Relaxed structures: PbSc2SnO6

In PbSc2SnO6, every Sn atom was replaced by Ge, Ru or Hf. Each began in the structure of PbSc2SnO6, and the atoms and the lattice relaxed within its symmetry.

PbSc2SnO6 (R3), relaxed in r2SCAN (our DFT code):
{"group": "R3", "cell": {"a": 5.541, "c": 14.731}, "sites": [["O", "9b", 0.0009, 0.6597, 0.539], ["O", "9b", 0.0251, 0.4396, 0.0482], ["Pb", "3a", 0, 0, 0.0123], ["Sc", "3a", 0, 0, 0.2742], ["Sc", "3a", 0, 0, 0.7839], ["Sn", "3a", 0, 0, 0.4808]]}

PbSc2SnO6 (R3), relaxed in vdW-DF3-opt2 (Quantum ESPRESSO):
{"group": "R3", "cell": {"a": 5.558, "c": 14.71}, "sites": [["O", "9b", 0.0024, 0.6569, 0.5394], ["O", "9b", 0.0238, 0.4404, 0.0473], ["Pb", "3a", 0, 0, 0.0127], ["Sc", "3a", 0, 0, 0.2746], ["Sc", "3a", 0, 0, 0.7836], ["Sn", "3a", 0, 0, 0.4819]]}

PbSc2SnO6 (R3), relaxed in r2SCAN+rVV10 (our DFT code):
{"group": "R3", "cell": {"a": 5.528, "c": 14.656}, "sites": [["O", "9b", 0.0088, 0.6736, 0.7942], ["O", "9b", 0.1068, 0.3582, 0.2856], ["Pb", "3a", 0, 0, 0.9872], ["Sc", "3a", 0, 0, 0.216], ["Sc", "3a", 0, 0, 0.7258], ["Sn", "3a", 0, 0, 0.5189]]}

PbSc2SnO6 (R3), relaxed in HISS (our DFT code):
{"group": "R3", "cell": {"a": 5.509, "c": 14.673}, "sites": [["O", "9b", 0.0006, 0.6617, 0.5384], ["O", "9b", 0.0266, 0.4387, 0.0486], ["Pb", "3a", 0, 0, 0.0125], ["Sc", "3a", 0, 0, 0.2747], ["Sc", "3a", 0, 0, 0.7843], ["Sn", "3a", 0, 0, 0.4805]]}

PbSc2GeO6 (R3), relaxed in PBEsol (our DFT code):
{"group": "R3", "cell": {"a": 5.381, "c": 14.585}, "sites": [["Ge", "3a", 0, 0, 0.5261], ["O", "9b", 0.0119, 0.6918, 0.4647], ["O", "9b", 0.1113, 0.3638, 0.2821], ["Pb", "3a", 0, 0, 0.9832], ["Sc", "3a", 0, 0, 0.2093], ["Sc", "3a", 0, 0, 0.7281]]}

PbSc2GeO6 (R3), relaxed in r2SCAN+rVV10 (our DFT code):
{"group": "R3", "cell": {"a": 5.378, "c": 14.601}, "sites": [["Ge", "3a", 0, 0, 0.4737], ["O", "9b", 0.0281, 0.6801, 0.2015], ["O", "9b", 0.0314, 0.4434, 0.0517], ["Pb", "3a", 0, 0, 0.0166], ["Sc", "3a", 0, 0, 0.272], ["Sc", "3a", 0, 0, 0.7908]]}

PbSc2GeO6 (R3), relaxed in HISS (our DFT code):
{"group": "R3", "cell": {"a": 5.361, "c": 14.607}, "sites": [["Ge", "3a", 0, 0, 0.4737], ["O", "9b", 0.0296, 0.6811, 0.2005], ["O", "9b", 0.0334, 0.4419, 0.0524], ["Pb", "3a", 0, 0, 0.0172], ["Sc", "3a", 0, 0, 0.2726], ["Sc", "3a", 0, 0, 0.7906]]}

PbSc2RuO6 (R3), spin-polarized, relaxed in PBEsol (our DFT code):
{"group": "R3", "cell": {"a": 5.436, "c": 14.626}, "sites": [["O", "9b", 0.0019, 0.6626, 0.8705], ["O", "9b", 0.0268, 0.4347, 0.0502], ["Pb", "3a", 0, 0, 0.0143], ["Ru", "3a", 0, 0, 0.4719], ["Sc", "3a", 0, 0, 0.2711], ["Sc", "3a", 0, 0, 0.7932]]}

PbSc2RuO6 (R3), spin-polarized, relaxed in r2SCAN+rVV10 (our DFT code):
{"group": "R3", "cell": {"a": 5.466, "c": 14.555}, "sites": [["O", "9b", 0.0011, 0.6709, 0.2039], ["O", "9b", 0.0247, 0.4348, 0.0499], ["Pb", "3a", 0, 0, 0.016], ["Ru", "3a", 0, 0, 0.4709], ["Sc", "3a", 0, 0, 0.2716], ["Sc", "3a", 0, 0, 0.793]]}

PbSc2RuO6 (R3), spin-polarized, relaxed in HISS (our DFT code):
{"group": "R3", "cell": {"a": 5.453, "c": 14.601}, "sites": [["O", "9b", 0.0042, 0.6686, 0.4634], ["O", "9b", 0.1029, 0.3615, 0.2822], ["Pb", "3a", 0, 0, 0.9846], ["Ru", "3a", 0, 0, 0.5294], ["Sc", "3a", 0, 0, 0.2075], ["Sc", "3a", 0, 0, 0.7291]]}

PbSc2HfO6 (R3), relaxed in vdW-DF3-opt2 (Quantum ESPRESSO):
{"group": "R3", "cell": {"a": 5.553, "c": 14.628}, "sites": [["Hf", "3a", 0, 0, 0.5164], ["O", "9b", 0.0134, 0.6755, 0.7942], ["O", "9b", 0.1097, 0.3599, 0.2857], ["Pb", "3a", 0, 0, 0.9882], ["Sc", "3a", 0, 0, 0.2172], ["Sc", "3a", 0, 0, 0.7256]]}

PbSc2HfO6 (R3), relaxed in HISS (our DFT code):
{"group": "R3", "cell": {"a": 5.534, "c": 14.593}, "sites": [["Hf", "3a", 0, 0, 0.5167], ["O", "9b", 0.0144, 0.6762, 0.7947], ["O", "9b", 0.1084, 0.3611, 0.2854], ["Pb", "3a", 0, 0, 0.9884], ["Sc", "3a", 0, 0, 0.2171], ["Sc", "3a", 0, 0, 0.725]]}

PbSc2GeO6 (R3), held on the lattice of PbSc2SnO6, relaxed in r2SCAN (our DFT code):
{"group": "R3", "cell": {"a": 5.541, "c": 14.73}, "sites": [["Ge", "3a", 0, 0, 0.474], ["O", "9b", 0.03, 0.6837, 0.2004], ["O", "9b", 0.0351, 0.4419, 0.053], ["Pb", "3a", 0, 0, 0.0198], ["Sc", "3a", 0, 0, 0.2712], ["Sc", "3a", 0, 0, 0.7877]]}

PbSc2GeO6 (R3), held on the lattice of PbSc2SnO6, relaxed in PBEsol (our DFT code):
{"group": "R3", "cell": {"a": 5.527, "c": 14.655}, "sites": [["Ge", "3a", 0, 0, 0.5257], ["O", "9b", 0.0114, 0.6518, 0.1323], ["O", "9b", 0.1095, 0.3672, 0.281], ["Pb", "3a", 0, 0, 0.9806], ["Sc", "3a", 0, 0, 0.2121], ["Sc", "3a", 0, 0, 0.7288]]}

PbSc2GeO6 (R3), held on the lattice of PbSc2SnO6, relaxed in r2SCAN+rVV10 (our DFT code):
{"group": "R3", "cell": {"a": 5.528, "c": 14.657}, "sites": [["Ge", "3a", 0, 0, 0.4743], ["O", "9b", 0.0294, 0.6827, 0.2006], ["O", "9b", 0.0349, 0.442, 0.0526], ["Pb", "3a", 0, 0, 0.0194], ["Sc", "3a", 0, 0, 0.2714], ["Sc", "3a", 0, 0, 0.7878]]}

PbSc2GeO6 (R3), held on the lattice of PbSc2SnO6, relaxed in HISS (our DFT code):
{"group": "R3", "cell": {"a": 5.509, "c": 14.676}, "sites": [["Ge", "3a", 0, 0, 0.474], ["O", "9b", 0.0314, 0.6839, 0.1993], ["O", "9b", 0.0367, 0.4414, 0.0531], ["Pb", "3a", 0, 0, 0.0213], ["Sc", "3a", 0, 0, 0.2722], ["Sc", "3a", 0, 0, 0.788]]}
